Crystal record: SmNiCd4 (Cmcm)

The starting structure is that of PrNiIn4 (Cmcm), with Pr replaced by Sm, and In replaced by Cd.

Method
VASP relaxed the atoms and the lattice in PBE, with PBE PAW potentials (Ni_pv, Cd, Sm_3), a 520 eV cutoff, Gaussian smearing of 0.1 eV and 6×4×6 k-points along the computed cell's own vectors. The spins are collinear and spin–orbit coupling is left out, so no moment has an orbital part. An atom's moment is the part within a sphere round it, so the atoms' moments needn't add up to the cell's.

Computing times, on virtual CPUs of a shared Intel Xeon server
Method | k-points | Work | Runs | Total CPU time
PBE (VASP) | 6×4×6 | 1 cell of 12 atoms, relaxed | 8 | 17 h
A total includes any relaxation, mostly from another method's geometry, and further runs for band edges, spin states, other properties or references, whose cells and meshes can differ.

The 4f electrons of Sm are frozen in the core, as in Sm³⁺, so no computed moment includes theirs. By Hund's rules the free ion has 0.71 μB, from spin and orbit together, and a crystal's field can lower that. The PBE formation energy is against the pure elements, each relaxed by the same method, and has no fitted corrections. In a test on known compounds, such values lay typically 0.05 eV per atom from measured enthalpies, and over 0.18 in one case of ten. It doesn't show whether the crystal is stable against other compounds.

Structure
The crystal is orthorhombic (Cmcm). Its 12-atom cell in JSON:
{"lattice_angstrom": [[4.2452, 0.0, 0.0], [0.0, 0.0, 7.7084], [2.1226, -8.1022, 0.0]], "species": ["Ni", "Ni", "Cd", "Cd", "Cd", "Cd", "Cd", "Cd", "Cd", "Cd", "Sm", "Sm"], "fractional": [[0.7526, 0.75, 0.4948], [0.2474, 0.25, 0.5052], [0.5, 0.0, 0.0], [0.5, 0.5, 0.0], [0.9221, 0.75, 0.1558], [0.0779, 0.25, 0.8442], [0.3149, 0.9405, 0.3702], [0.6851, 0.0595, 0.6298], [0.3149, 0.5595, 0.3702], [0.6851, 0.4405, 0.6298], [0.1283, 0.75, 0.7434], [0.8717, 0.25, 0.2566]]}

Spin moments in μB, without the 4f electrons of Sm, in the same order of atoms:
PBE: 0.00 0.00 0.00 0.00 0.00 0.00 0.00 0.00 0.00 0.00 0.00 0.00

Results
Property | Method and value
Net spin moment of the 12-atom cell, without the 4f electrons of Sm | PBE gives 0.00 μB
Formation energy | PBE gives −0.211 eV/atom
Volume | PBE gives 22.09 Å³ per atom

In PBE the state given has no atom with a moment of 0.1 μB or more, and no gap or one of under 0.1 eV. Its spins started with sizes of 1.5 μB on Ni. The crystal was first relaxed from a start with parallel spins, and two other patterns of signs were then tried at that geometry. Both ended with much the same moments as the first. An order that wasn't tried may lie lower. The relaxation kept the symmetry of the atoms and their starting spins. Any distortions of under 0.02 Å were then averaged out.